LiWBr6 (Fm-3m)

LiWBr6 was built from LiWF6 (P-1) by replacing F by Br.

How was it computed?
r2SCAN: meta-GGA DFT (our DFT code), gave the structure
HSE06: hybrid DFT (our DFT code), relaxed for itself
PBEsol: plane-wave DFT (our DFT code), relaxed for itself

Computing times, on virtual CPUs of a shared AMD EPYC server
Method | k-points | One run
r2SCAN (our DFT code) | 7×7×7 | 39 s on 1 CPU
PBEsol (our DFT code) | 7×7×7 | 18 s on 1 CPU
SCAN (GPAW) | 7×7×7 | not given
MS-PBEl (VASP) | 7×7×7 | not given
HSE06 (our DFT code) | 6×6×6 | 34 s on 6 CPUs
One run is the wall time to compute the 8-atom cell from scratch, at fixed geometry with those k-points, plus any analysis of its bands, orbitals and charges, which differs between methods.

A machine-learned potential finds that this structure, once disturbed, distorts and gains at least 59 meV per atom. The formation energy's elemental references include the Br2 molecule. HSE06 tends to make a metal's bands too wide and its moments too large, so a GGA is often nearer to measurement. The density of states is a broadened average over interpolated bands, and can be 20% or more from the value at the Fermi level itself.

What does the calculation predict?
Property | Method and value
Formation energy (eV/atom) | r2SCAN gives −0.841, HSE06 gives −0.678, PBEsol gives −0.760
Volume per atom (Å³) | r2SCAN gives 35.35, HSE06 gives 35.59, PBEsol gives 33.97
Bulk modulus (GPa) | PBEsol gives 15
Density of states at E_F (states/eV per atom) | r2SCAN gives 1.05, HSE06 gives 0.96, PBEsol gives 0.94

It has no band gap in r2SCAN, and the states at the Fermi level are mainly W d and Br p. It has none in HSE06 either. The hybrid sX-LDA in the program VASP has no result, as it failed a test of convergence. The hybrid HSE06 in the program VASP has no result, as it failed a test of convergence.

What is known of its stability?
At 0 K, r2SCAN finds it unstable, with imaginary vibration at the zone centre (down to 33i cm⁻¹).

Where are the atoms?
The crystal is cubic (Fm-3m). Its primitive cell in fractional coordinates:
a, b, c = 7.367, 7.367, 7.367 Å; α, β, γ = 60°, 60°, 60°
Li 0 0 0
Br 0.2616 0.7384 0.7384
Br 0.7384 0.2616 0.2616
Br 0.2616 0.7384 0.2616
Br 0.7384 0.2616 0.7384
Br 0.2616 0.2616 0.7384
Br 0.7384 0.7384 0.2616
W 0.5 0.5 0.5